Relaxed structures: RhAg8

Films of RhAg8 with (001) faces were cut to different thicknesses. Each has the bulk's composition, and bare surfaces. The in-plane lattice was held at the bulk's, and all atoms relaxed.

The (001) surface of RhAg8 (I4/mmm), 4.1 Å film, relaxed in r2SCAN:
18
Lattice="8.5947 0 0 0 8.5947 0 0 0 15.0331" pbc="T T F"
Ag 1.452 1.452 6.439
Ag 7.142 1.452 6.439
Ag 1.452 7.142 6.439
Ag 7.142 7.142 6.439
Ag 4.297 1.5 6.546
Ag 1.5 4.297 6.546
Ag 7.095 4.297 6.546
Ag 4.297 7.095 6.546
Rh 4.297 4.297 6.792
Rh 0 0 8.241
Ag 2.798 0 8.487
Ag 5.797 0 8.487
Ag 0 2.798 8.487
Ag 0 5.797 8.487
Ag 2.845 2.845 8.594
Ag 5.75 2.845 8.594
Ag 2.845 5.75 8.594
Ag 5.75 5.75 8.594

The (001) surface of RhAg8 (I4/mmm), 4.1 Å film, relaxed in PBEsol:
18
Lattice="8.5 0 0 0 8.5 0 0 0 15.0331" pbc="T T F"
Ag 1.436 1.436 6.456
Ag 7.064 1.436 6.456
Ag 1.436 7.064 6.456
Ag 7.064 7.064 6.456
Ag 4.25 1.475 6.554
Ag 1.475 4.25 6.554
Ag 7.025 4.25 6.554
Ag 4.25 7.025 6.554
Rh 4.25 4.25 6.781
Rh 0 0 8.252
Ag 2.775 0 8.479
Ag 5.725 0 8.479
Ag 0 2.775 8.479
Ag 0 5.725 8.479
Ag 2.814 2.814 8.577
Ag 5.686 2.814 8.577
Ag 2.814 5.686 8.577
Ag 5.686 5.686 8.577

The (001) surface of RhAg8 (I4/mmm), 6.1 Å film, relaxed in r2SCAN:
27
Lattice="8.5947 0 0 0 8.5947 0 0 0 17.0662" pbc="T T F"
Ag 4.297 1.493 6.465
Ag 1.493 4.297 6.465
Rh 4.297 4.297 6.545
Ag 7.102 4.297 6.465
Ag 4.297 7.102 6.465
Ag 1.423 1.423 6.558
Ag 7.172 1.423 6.558
Ag 1.423 7.172 6.558
Ag 7.172 7.172 6.558
Rh 0 0 8.533
Ag 2.886 0 8.533
Ag 5.709 0 8.533
Ag 0 2.886 8.533
Ag 2.896 2.896 8.533
Ag 5.699 2.896 8.533
Ag 0 5.709 8.533
Ag 2.896 5.699 8.533
Ag 5.699 5.699 8.533
Ag 1.423 1.423 10.508
Ag 7.172 1.423 10.508
Rh 4.297 4.297 10.521
Ag 1.423 7.172 10.508
Ag 7.172 7.172 10.508
Ag 4.297 1.493 10.601
Ag 1.493 4.297 10.601
Ag 7.102 4.297 10.601
Ag 4.297 7.102 10.601

The (001) surface of RhAg8 (I4/mmm), 6.1 Å film, relaxed in PBEsol:
27
Lattice="8.5 0 0 0 8.5 0 0 0 17.0662" pbc="T T F"
Ag 4.25 1.468 6.494
Ag 1.468 4.25 6.494
Ag 7.032 4.25 6.494
Ag 4.25 7.032 6.494
Ag 1.408 1.408 6.574
Ag 7.092 1.408 6.574
Rh 4.25 4.25 6.563
Ag 1.408 7.092 6.574
Ag 7.092 7.092 6.574
Rh 0 0 8.533
Ag 2.852 0 8.533
Ag 5.648 0 8.533
Ag 0 2.852 8.533
Ag 2.859 2.859 8.533
Ag 5.641 2.859 8.533
Ag 0 5.648 8.533
Ag 2.859 5.641 8.533
Ag 5.641 5.641 8.533
Ag 1.408 1.408 10.492
Ag 7.092 1.408 10.492
Rh 4.25 4.25 10.503
Ag 1.408 7.092 10.492
Ag 7.092 7.092 10.492
Ag 4.25 1.468 10.572
Ag 1.468 4.25 10.572
Ag 7.032 4.25 10.572
Ag 4.25 7.032 10.572

The (001) surface of RhAg8 (I4/mmm), 8.1 Å film, relaxed in r2SCAN:
36
Lattice="8.5947 0 0 0 8.5947 0 0 0 19.0994" pbc="T T F"
Ag 1.43 1.43 6.523
Ag 7.165 1.43 6.523
Ag 4.297 1.494 6.467
Ag 1.494 4.297 6.467
Ag 7.1 4.297 6.467
Ag 4.297 7.1 6.467
Ag 1.43 7.165 6.523
Ag 7.165 7.165 6.523
Rh 4.297 4.297 6.62
Rh 0 0 8.454
Ag 2.866 0 8.498
Ag 5.728 0 8.498
Ag 0 2.866 8.498
Ag 0 5.728 8.498
Ag 2.887 2.887 8.556
Ag 5.708 2.887 8.556
Ag 2.887 5.708 8.556
Ag 5.708 5.708 8.556
Ag 1.41 1.41 10.544
Ag 7.184 1.41 10.544
Ag 1.41 7.184 10.544
Ag 7.184 7.184 10.544
Ag 4.297 1.431 10.601
Ag 1.431 4.297 10.601
Rh 4.297 4.297 10.645
Ag 7.164 4.297 10.601
Ag 4.297 7.164 10.601
Rh 0 0 12.479
Ag 2.803 0 12.632
Ag 5.792 0 12.632
Ag 0 2.803 12.632
Ag 2.868 2.868 12.577
Ag 5.727 2.868 12.577
Ag 2.868 5.727 12.577
Ag 5.727 5.727 12.577
Ag 0 5.792 12.632

The (001) surface of RhAg8 (I4/mmm), 8.1 Å film, relaxed in PBEsol:
36
Lattice="8.5 0 0 0 8.5 0 0 0 19.0994" pbc="T T F"
Ag 4.25 1.471 6.508
Ag 1.471 4.25 6.508
Ag 7.029 4.25 6.508
Ag 4.25 7.029 6.508
Ag 1.415 1.415 6.553
Ag 7.085 1.415 6.553
Rh 4.25 4.25 6.646
Ag 1.415 7.085 6.553
Ag 7.085 7.085 6.553
Rh 0 0 8.468
Ag 2.835 0 8.513
Ag 5.665 0 8.513
Ag 0 2.835 8.513
Ag 0 5.665 8.513
Ag 2.852 2.852 8.565
Ag 5.648 2.852 8.565
Ag 2.852 5.648 8.565
Ag 5.648 5.648 8.565
Ag 1.398 1.398 10.535
Ag 7.102 1.398 10.535
Ag 1.398 7.102 10.535
Ag 7.102 7.102 10.535
Ag 4.25 1.415 10.586
Ag 1.415 4.25 10.586
Rh 4.25 4.25 10.631
Ag 7.085 4.25 10.586
Ag 4.25 7.085 10.586
Rh 0 0 12.453
Ag 2.835 2.835 12.546
Ag 5.665 2.835 12.546
Ag 2.835 5.665 12.546
Ag 5.665 5.665 12.546
Ag 2.779 0 12.591
Ag 5.721 0 12.591
Ag 0 2.779 12.591
Ag 0 5.721 12.591
